Ca2Cu4SeO3 (Cm)

This crystal was derived from CaCu2S2 (P-3m1) by replacing 25% of the S by Se in an ordered pattern, then replacing S by O.

How was it computed?
The geometry is from r2SCAN (our DFT code, 500 eV cutoff) under symmetry constraints. Values from PBEsol (our DFT code) and the machine-learned potential SevenNet-l3i5+D3(BJ) follow a separate relaxation.

Computing times, on virtual CPUs of a shared AMD EPYC server
Method | k-points | One run
r2SCAN (our DFT code) | 7×5×7 | 2.4 min on 1 CPU
PBEsol (our DFT code) | 7×5×7 | 1.7 min on 1 CPU
mBJ (VASP) | 7×5×7 | not given
HSE06 (our DFT code) | 5×3×5 | 93 s on 2 CPUs
SevenNet-l3i5+D3(BJ) | n/a | under 1 s on 1 CPU
One run is the wall time to compute the 10-atom cell from scratch, at fixed geometry with those k-points, plus any analysis of its bands, orbitals and charges, which differs between methods. Semilocal runs correct the energies, forces and stresses of HSE06 (our DFT code) for a coarse k-mesh, and a single run's time leaves them out.

The cell's proportions changed by 30% as it relaxed.

Where are the atoms?
The crystal is monoclinic, Cm (No. 8), with a = 14.660 Å, b = 3.246 Å, c = 6.257 Å, β = 109.5°. Its sites are Se 2a (0.3460, 0, 0.036); O 2a (0.9153, 0, 0.611), 2a (0.6033, 0, 0.858), 2a (0.0915, 0, 0.381); Ca 2a (0.0313, 0, 0.987), 2a (0.5029, 0, 0.498); Cu 2a (0.1853, 0, 0.779), 2a (0.6863, 0, 0.455), 2a (0.8181, 0, 0.287), 2a (0.3199, 0, 0.606).

What does the calculation predict?
Property | Method and value
Formation energy (eV/atom) | r2SCAN gives −1.243, PBEsol gives −1.142, SevenNet-l3i5+D3(BJ) gives −1.127
Volume per atom (Å³) | r2SCAN gives 14.04, PBEsol gives 13.75, SevenNet-l3i5+D3(BJ) gives 13.82
Bulk modulus (GPa) | PBEsol gives 87
Shear modulus (GPa) | PBEsol gives 29
Debye temperature from elasticity (K) | PBEsol gives 318

It has no band gap in r2SCAN. It has none in HSE06 either. The hybrid HISS in our DFT code has no result, as its relaxation didn't settle in 14 steps.

What is known of its stability?
At 0 K, r2SCAN finds no imaginary vibration at the zone centre, though SevenNet-l3i5+D3(BJ) finds a vibration that is very soft or unstable.